Relaxed structures: AgIn2

In AgIn2, one In atom in 16 was replaced by Na, Zr or Hf. All runs used one cell of 24 atoms, in which the atoms and the lattice relaxed.

Na substituting for In in AgIn2 (I4/mcm), 1 in 16, relaxed in r2SCAN (doubtful: the k-mesh, or the interpolation on it, may be too coarse):
{"group": "Imm2", "cell": {"a": 9.839, "b": 11.441, "c": 9.604}, "sites": [["Ag", "8e", 0.2409, 0.1261, 0.7415], ["Ag", "8e", 0.2481, 0.1257, 0.2539], ["In", "2a", 0, 0, 0.3292], ["In", "2a", 0, 0, 0.6378], ["In", "2b", 0, 0.5, 0.694], ["In", "4c", 0.1543, 0.5, 0.0055], ["In", "4c", 0.1563, 0, 0.9952], ["In", "4d", 0, 0.2458, 0.8482], ["In", "4d", 0, 0.2507, 0.1613], ["In", "8e", 0.153, 0.2608, 0.4968], ["Na", "2b", 0, 0.5, 0.3498]]}

Na substituting for In in AgIn2 (I4/mcm), 1 in 16, relaxed in PBEsol (doubtful: the k-mesh, or the interpolation on it, may be too coarse):
{"group": "Imm2", "cell": {"a": 9.72, "b": 11.298, "c": 9.55}, "sites": [["Ag", "8e", 0.2419, 0.1259, 0.7435], ["Ag", "8e", 0.248, 0.1255, 0.2531], ["In", "2a", 0, 0, 0.3347], ["In", "2a", 0, 0, 0.6429], ["In", "2b", 0, 0.5, 0.6834], ["In", "4c", 0.1551, 0.5, 0.0044], ["In", "4c", 0.1566, 0, 0.9965], ["In", "4d", 0, 0.248, 0.8473], ["In", "4d", 0, 0.2515, 0.1595], ["In", "8e", 0.1536, 0.2585, 0.4975], ["Na", "2b", 0, 0.5, 0.3475]]}

Zr substituting for In in AgIn2 (I4/mcm), 1 in 16, relaxed in r2SCAN:
{"group": "Imm2", "cell": {"a": 9.932, "b": 11.318, "c": 9.462}, "sites": [["Ag", "8e", 0.2375, 0.1276, 0.7404], ["Ag", "8e", 0.2465, 0.376, 0.7614], ["In", "2a", 0, 0, 0.3305], ["In", "2a", 0, 0, 0.6429], ["In", "2b", 0, 0.5, 0.6536], ["In", "4c", 0.1507, 0.5, 0.0083], ["In", "4c", 0.1551, 0, 0.9979], ["In", "4d", 0, 0.2482, 0.8517], ["In", "4d", 0, 0.2522, 0.1692], ["In", "8e", 0.1518, 0.2695, 0.4966], ["Zr", "2b", 0, 0.5, 0.3258]]}

Zr substituting for In in AgIn2 (I4/mcm), 1 in 16, relaxed in PBEsol:
{"group": "Imm2", "cell": {"a": 9.78, "b": 11.176, "c": 9.447}, "sites": [["Ag", "8e", 0.2403, 0.1269, 0.7428], ["Ag", "8e", 0.2472, 0.3759, 0.7584], ["In", "2a", 0, 0, 0.3347], ["In", "2a", 0, 0, 0.6462], ["In", "2b", 0, 0.5, 0.6523], ["In", "4c", 0.152, 0.5, 0.0066], ["In", "4c", 0.1555, 0, 0.9985], ["In", "4d", 0, 0.2498, 0.8506], ["In", "4d", 0, 0.2525, 0.1662], ["In", "8e", 0.1524, 0.2647, 0.4971], ["Zr", "2b", 0, 0.5, 0.3296]]}

Hf substituting for In in AgIn2 (I4/mcm), 1 in 16, relaxed in r2SCAN:
{"group": "Imm2", "cell": {"a": 9.902, "b": 11.293, "c": 9.489}, "sites": [["Ag", "8e", 0.2411, 0.1267, 0.7426], ["Ag", "8e", 0.2457, 0.3761, 0.7599], ["Hf", "2b", 0, 0.5, 0.3224], ["In", "2a", 0, 0, 0.3349], ["In", "2a", 0, 0, 0.6473], ["In", "2b", 0, 0.5, 0.6462], ["In", "4c", 0.1508, 0.5, 0.0067], ["In", "4c", 0.155, 0, 0.9992], ["In", "4d", 0, 0.2481, 0.8506], ["In", "4d", 0, 0.2512, 0.1689], ["In", "8e", 0.152, 0.2666, 0.4971]]}

Hf substituting for In in AgIn2 (I4/mcm), 1 in 16, relaxed in PBEsol:
{"group": "Imm2", "cell": {"a": 9.74, "b": 11.157, "c": 9.477}, "sites": [["Ag", "8e", 0.2439, 0.126, 0.7449], ["Ag", "8e", 0.2474, 0.3757, 0.7566], ["Hf", "2b", 0, 0.5, 0.3308], ["In", "2a", 0, 0, 0.3374], ["In", "2a", 0, 0, 0.6496], ["In", "2b", 0, 0.5, 0.6487], ["In", "4c", 0.1521, 0.5, 0.0047], ["In", "4c", 0.1553, 0, 0.9992], ["In", "4d", 0, 0.2501, 0.8494], ["In", "4d", 0, 0.2524, 0.1647], ["In", "8e", 0.1527, 0.2616, 0.4979]]}
